Relaxed structures: YPdAl5

In YPdAl5, one Pd atom in 4 was replaced by Zn, Ag or In. All runs used one cell of 28 atoms, in which the atoms and the lattice relaxed.

YPdAl5 (P4/mmm), relaxed in SG4 (VASP):
{"group": "P4/mmm", "cell": {"a": 4.282, "c": 6.856}, "sites": [["Al", "1c", 0.5, 0.5, 0], ["Al", "4i", 0, 0.5, 0.299], ["Pd", "1b", 0, 0, 0.5], ["Y", "1a", 0, 0, 0]]}

YPdAl5 (P4/mmm), relaxed in r2SCAN+SOC (our DFT code):
{"group": "P4/mmm", "cell": {"a": 4.303, "c": 6.882}, "sites": [["Al", "1c", 0.5, 0.5, 0], ["Al", "4i", 0, 0.5, 0.2994], ["Pd", "1b", 0, 0, 0.5], ["Y", "1a", 0, 0, 0]]}

Zn substituting for Pd in YPdAl5 (P4/mmm), 1 in 4, relaxed in r2SCAN (our DFT code):
{"group": "I4/mmm", "cell": {"a": 8.615, "c": 13.783}, "sites": [["Al", "8f", 0.25, 0.25, 0.25], ["Al", "16n", 0, 0.2494, 0.3989], ["Al", "16n", 0, 0.2516, 0.1006], ["Pd", "2b", 0, 0, 0.5], ["Pd", "4c", 0, 0.5, 0], ["Y", "4d", 0, 0.5, 0.25], ["Y", "4e", 0, 0, 0.2487], ["Zn", "2a", 0, 0, 0]]}

Zn substituting for Pd in YPdAl5 (P4/mmm), 1 in 4, relaxed in PBEsol (our DFT code):
{"group": "I4/mmm", "cell": {"a": 8.577, "c": 13.729}, "sites": [["Al", "8f", 0.25, 0.25, 0.25], ["Al", "16n", 0, 0.2495, 0.3987], ["Al", "16n", 0, 0.2514, 0.1009], ["Pd", "2b", 0, 0, 0.5], ["Pd", "4c", 0, 0.5, 0], ["Y", "4d", 0, 0.5, 0.25], ["Y", "4e", 0, 0, 0.2489], ["Zn", "2a", 0, 0, 0]]}

Zn substituting for Pd in YPdAl5 (P4/mmm), 1 in 4, relaxed in SG4 (VASP):
{"group": "I4/mmm", "cell": {"a": 8.573, "c": 13.734}, "sites": [["Al", "8f", 0.25, 0.25, 0.25], ["Al", "16n", 0, 0.2495, 0.3989], ["Al", "16n", 0, 0.2514, 0.1008], ["Pd", "2b", 0, 0, 0.5], ["Pd", "4c", 0, 0.5, 0], ["Y", "4d", 0, 0.5, 0.25], ["Y", "4e", 0, 0, 0.2489], ["Zn", "2a", 0, 0, 0]]}

Zn substituting for Pd in YPdAl5 (P4/mmm), 1 in 4, relaxed in r2SCAN+SOC (our DFT code):
{"group": "I4/mmm", "cell": {"a": 8.616, "c": 13.778}, "sites": [["Al", "8f", 0.25, 0.25, 0.25], ["Al", "16n", 0, 0.2494, 0.3989], ["Al", "16n", 0, 0.2515, 0.1006], ["Pd", "2b", 0, 0, 0.5], ["Pd", "4c", 0, 0.5, 0], ["Y", "4d", 0, 0.5, 0.25], ["Y", "4e", 0, 0, 0.2487], ["Zn", "2a", 0, 0, 0]]}

Zn substituting for Pd in YPdAl5 (P4/mmm), 1 in 4, relaxed in HSE06 (our DFT code):
{"group": "I4/mmm", "cell": {"a": 8.621, "c": 13.796}, "sites": [["Al", "8f", 0.25, 0.25, 0.25], ["Al", "16n", 0, 0.2493, 0.399], ["Al", "16n", 0, 0.2524, 0.1006], ["Pd", "2b", 0, 0, 0.5], ["Pd", "4c", 0, 0.5, 0], ["Y", "4d", 0, 0.5, 0.25], ["Y", "4e", 0, 0, 0.2484], ["Zn", "2a", 0, 0, 0]]}

Ag substituting for Pd in YPdAl5 (P4/mmm), 1 in 4, relaxed in r2SCAN (our DFT code):
{"group": "I4/mmm", "cell": {"a": 8.644, "c": 13.774}, "sites": [["Ag", "2a", 0, 0, 0], ["Al", "8f", 0.25, 0.25, 0.25], ["Al", "16n", 0, 0.2495, 0.3992], ["Al", "16n", 0, 0.2546, 0.102], ["Pd", "2b", 0, 0, 0.5], ["Pd", "4c", 0, 0.5, 0], ["Y", "4d", 0, 0.5, 0.25], ["Y", "4e", 0, 0, 0.2489]]}

Ag substituting for Pd in YPdAl5 (P4/mmm), 1 in 4, relaxed in PBEsol (our DFT code):
{"group": "I4/mmm", "cell": {"a": 8.608, "c": 13.713}, "sites": [["Ag", "2a", 0, 0, 0], ["Al", "8f", 0.25, 0.25, 0.25], ["Al", "16n", 0, 0.2495, 0.3989], ["Al", "16n", 0, 0.2545, 0.1024], ["Pd", "2b", 0, 0, 0.5], ["Pd", "4c", 0, 0.5, 0], ["Y", "4d", 0, 0.5, 0.25], ["Y", "4e", 0, 0, 0.2489]]}

Ag substituting for Pd in YPdAl5 (P4/mmm), 1 in 4, relaxed in SG4 (VASP):
{"group": "I4/mmm", "cell": {"a": 8.603, "c": 13.714}, "sites": [["Ag", "2a", 0, 0, 0], ["Al", "8f", 0.25, 0.25, 0.25], ["Al", "16n", 0, 0.2495, 0.399], ["Al", "16n", 0, 0.2544, 0.1022], ["Pd", "2b", 0, 0, 0.5], ["Pd", "4c", 0, 0.5, 0], ["Y", "4d", 0, 0.5, 0.25], ["Y", "4e", 0, 0, 0.2489]]}

Ag substituting for Pd in YPdAl5 (P4/mmm), 1 in 4, relaxed in r2SCAN+SOC (our DFT code):
{"group": "I4/mmm", "cell": {"a": 8.642, "c": 13.776}, "sites": [["Ag", "2a", 0, 0, 0], ["Al", "8f", 0.25, 0.25, 0.25], ["Al", "16n", 0, 0.2495, 0.3993], ["Al", "16n", 0, 0.2546, 0.1019], ["Pd", "2b", 0, 0, 0.5], ["Pd", "4c", 0, 0.5, 0], ["Y", "4d", 0, 0.5, 0.25], ["Y", "4e", 0, 0, 0.2489]]}

Ag substituting for Pd in YPdAl5 (P4/mmm), 1 in 4, relaxed in HSE06 (our DFT code):
{"group": "I4/mmm", "cell": {"a": 8.643, "c": 13.785}, "sites": [["Ag", "2a", 0, 0, 0], ["Al", "8f", 0.25, 0.25, 0.25], ["Al", "16n", 0, 0.2494, 0.3993], ["Al", "16n", 0, 0.255, 0.1019], ["Pd", "2b", 0, 0, 0.5], ["Pd", "4c", 0, 0.5, 0], ["Y", "4d", 0, 0.5, 0.25], ["Y", "4e", 0, 0, 0.2488]]}

In substituting for Pd in YPdAl5 (P4/mmm), 1 in 4, relaxed in r2SCAN (our DFT code):
{"group": "I4/mmm", "cell": {"a": 8.708, "c": 13.87}, "sites": [["Al", "8f", 0.25, 0.25, 0.25], ["Al", "16n", 0, 0.2483, 0.3988], ["Al", "16n", 0, 0.2633, 0.1042], ["In", "2a", 0, 0, 0], ["Pd", "2b", 0, 0, 0.5], ["Pd", "4c", 0, 0.5, 0], ["Y", "4d", 0, 0.5, 0.25], ["Y", "4e", 0, 0, 0.2461]]}

In substituting for Pd in YPdAl5 (P4/mmm), 1 in 4, relaxed in PBEsol (our DFT code):
{"group": "I4/mmm", "cell": {"a": 8.671, "c": 13.806}, "sites": [["Al", "8f", 0.25, 0.25, 0.25], ["Al", "16n", 0, 0.2483, 0.3986], ["Al", "16n", 0, 0.2628, 0.1046], ["In", "2a", 0, 0, 0], ["Pd", "2b", 0, 0, 0.5], ["Pd", "4c", 0, 0.5, 0], ["Y", "4d", 0, 0.5, 0.25], ["Y", "4e", 0, 0, 0.2464]]}

In substituting for Pd in YPdAl5 (P4/mmm), 1 in 4, relaxed in SG4 (VASP):
{"group": "I4/mmm", "cell": {"a": 8.664, "c": 13.808}, "sites": [["Al", "8f", 0.25, 0.25, 0.25], ["Al", "16n", 0, 0.2484, 0.3988], ["Al", "16n", 0, 0.2626, 0.1045], ["In", "2a", 0, 0, 0], ["Pd", "2b", 0, 0, 0.5], ["Pd", "4c", 0, 0.5, 0], ["Y", "4d", 0, 0.5, 0.25], ["Y", "4e", 0, 0, 0.2465]]}

In substituting for Pd in YPdAl5 (P4/mmm), 1 in 4, relaxed in r2SCAN+SOC (our DFT code):
{"group": "I4/mmm", "cell": {"a": 8.705, "c": 13.877}, "sites": [["Al", "8f", 0.25, 0.25, 0.25], ["Al", "16n", 0, 0.2483, 0.3988], ["Al", "16n", 0, 0.2633, 0.1042], ["In", "2a", 0, 0, 0], ["Pd", "2b", 0, 0, 0.5], ["Pd", "4c", 0, 0.5, 0], ["Y", "4d", 0, 0.5, 0.25], ["Y", "4e", 0, 0, 0.2461]]}

In substituting for Pd in YPdAl5 (P4/mmm), 1 in 4, relaxed in HSE06 (our DFT code):
{"group": "I4/mmm", "cell": {"a": 8.707, "c": 13.889}, "sites": [["Al", "8f", 0.25, 0.25, 0.25], ["Al", "16n", 0, 0.2481, 0.399], ["Al", "16n", 0, 0.2637, 0.1039], ["In", "2a", 0, 0, 0], ["Pd", "2b", 0, 0, 0.5], ["Pd", "4c", 0, 0.5, 0], ["Y", "4d", 0, 0.5, 0.25], ["Y", "4e", 0, 0, 0.2459]]}
